Relaxed structures: MnCo2Si

Superlattices of MnCo2Si and MnCo2Ge were built with (001) interfaces. Each has n planes of Si and then n of Ge, and n was varied. Each stands free: its atoms and lattice relaxed, so the two kinds of layer share one in-plane lattice. The two pure crystals are given unstrained, in the same structure.

MnCo2Si (Fm-3m), spin-polarized, relaxed in PBEsol (VASP):
{"group": "Fm-3m", "cell": {"a": 5.56}, "sites": [["Co", "8c", 0.25, 0.25, 0.25], ["Mn", "4a", 0, 0, 0], ["Si", "4b", 0, 0, 0.5]]}

Mn2Co4SiGe (P4/mmm), 1 + 1 superlattice, spin-polarized, relaxed in PBEsol (VASP):
{"group": "P4/mmm", "cell": {"a": 3.96, "c": 5.62}, "sites": [["Co", "4i", 0, 0.5, 0.256], ["Ge", "1c", 0.5, 0.5, 0], ["Mn", "1a", 0, 0, 0], ["Mn", "1d", 0.5, 0.5, 0.5], ["Si", "1b", 0, 0, 0.5]]}

Mn2Co4SiGe (P4/mmm), 1 + 1 superlattice, spin-polarized, relaxed in LDA (our DFT code):
{"group": "P4/mmm", "cell": {"a": 3.92, "c": 5.566}, "sites": [["Co", "4i", 0, 0.5, 0.2559], ["Ge", "1c", 0.5, 0.5, 0], ["Mn", "1a", 0, 0, 0], ["Mn", "1d", 0.5, 0.5, 0.5], ["Si", "1b", 0, 0, 0.5]]}

Mn2Co4SiGe (P4/mmm), 1 + 1 superlattice, spin-polarized, relaxed in r2SCAN (our DFT code):
{"group": "P4/mmm", "cell": {"a": 3.98, "c": 5.647}, "sites": [["Co", "4i", 0, 0.5, 0.2562], ["Ge", "1c", 0.5, 0.5, 0], ["Mn", "1a", 0, 0, 0], ["Mn", "1d", 0.5, 0.5, 0.5], ["Si", "1b", 0, 0, 0.5]]}

Mn2Co4SiGe (P4/nmm), 2 + 2 superlattice, spin-polarized, relaxed in LDA (our DFT code):
{"group": "P4/nmm", "origin": 2, "cell": {"a": 3.923, "c": 11.118}, "sites": [["Co", "2a", 0.25, 0.75, 0], ["Co", "2b", 0.25, 0.75, 0.5], ["Co", "4f", 0.25, 0.75, 0.2556], ["Ge", "2c", 0.25, 0.25, 0.8733], ["Mn", "2c", 0.25, 0.25, 0.1276], ["Mn", "2c", 0.25, 0.25, 0.6224], ["Si", "2c", 0.25, 0.25, 0.3766]]}

Mn2Co4SiGe (P4/nmm), 2 + 2 superlattice, spin-polarized, relaxed in r2SCAN (our DFT code):
{"group": "P4/nmm", "origin": 2, "cell": {"a": 3.983, "c": 11.278}, "sites": [["Co", "2a", 0.25, 0.75, 0], ["Co", "2b", 0.25, 0.75, 0.5], ["Co", "4f", 0.25, 0.75, 0.2558], ["Ge", "2c", 0.25, 0.25, 0.8734], ["Mn", "2c", 0.25, 0.25, 0.1278], ["Mn", "2c", 0.25, 0.25, 0.6222], ["Si", "2c", 0.25, 0.25, 0.3766]]}

MnCo2Ge (Fm-3m), spin-polarized, relaxed in PBEsol (VASP):
{"group": "Fm-3m", "cell": {"a": 5.653}, "sites": [["Co", "8c", 0.25, 0.25, 0.25], ["Ge", "4b", 0, 0, 0.5], ["Mn", "4a", 0, 0, 0]]}

MnCo2Ge (Fm-3m), spin-polarized, relaxed in LDA (our DFT code):
{"group": "Fm-3m", "cell": {"a": 5.595}, "sites": [["Co", "8c", 0.25, 0.25, 0.25], ["Ge", "4b", 0, 0, 0.5], ["Mn", "4a", 0, 0, 0]]}
